Computed properties of Ag2Li2AsCl (P4mm)

Ag2Li2AsCl was built from K2Li2AsCl (P4mm; itself made from KLiTe by substitution) by replacing K by Rb, then replacing Rb by Ag.

GPAW relaxed the cell in PBEsol, with GPAW's PBE PAW data sets, plane waves to 550 eV, Gaussian smearing of 0.1 eV. A copy was also relaxed with SCAN (VASP).

Computing times, on virtual CPUs of a shared server
Method | k-points | One run
PBEsol (GPAW) | 8×8×5 | 64 s on 2 CPUs
SCAN (VASP) | 8×8×5 | not given
HSE06 (VASP) | 5×5×3 | not given
One run is the wall time to compute the 6-atom cell from scratch, at fixed geometry with those k-points, plus any analysis of its bands, orbitals and charges, which differs between methods.

A machine-learned potential finds that this structure, once disturbed, distorts and gains at least 152 meV per atom. The density of states is a broadened average over interpolated bands, and can be 20% or more from the value at the Fermi level itself.

data_Ag2Li2AsCl
_symmetry_space_group_name_H-M 'P4mm'
_symmetry_Int_Tables_number 99
_cell_length_a 3.948
_cell_length_b 3.948
_cell_length_c 6.764
_cell_angle_alpha 90
_cell_angle_beta 90
_cell_angle_gamma 90
loop_
_atom_site_label
_atom_site_fract_x
_atom_site_fract_y
_atom_site_fract_z
Li1 0 0.5 0.9892
Cl1 0.5 0.5 0.2113
Ag1 0.5 0.5 0.6929
Ag2 0 0 0.3749
As1 0 0 0.7426

At 0 K, PBEsol finds a vibration that is very soft or unstable.

Property | PBEsol | SCAN
Formation energy (eV/atom) | −0.406 | n/a
Volume per atom (Å³) | 17.57 | 18.44
Density of states at E_F (states/eV per atom) | 0.22 | 0.20
Highest phonon at Γ (cm⁻¹) | 400 | n/a

It has no band gap in PBEsol, and the states at the Fermi level are mainly As p, Ag s and Ag d. The machine-learned potential MACE-MPA-0 has no result, as it relaxes the crystal to another structure.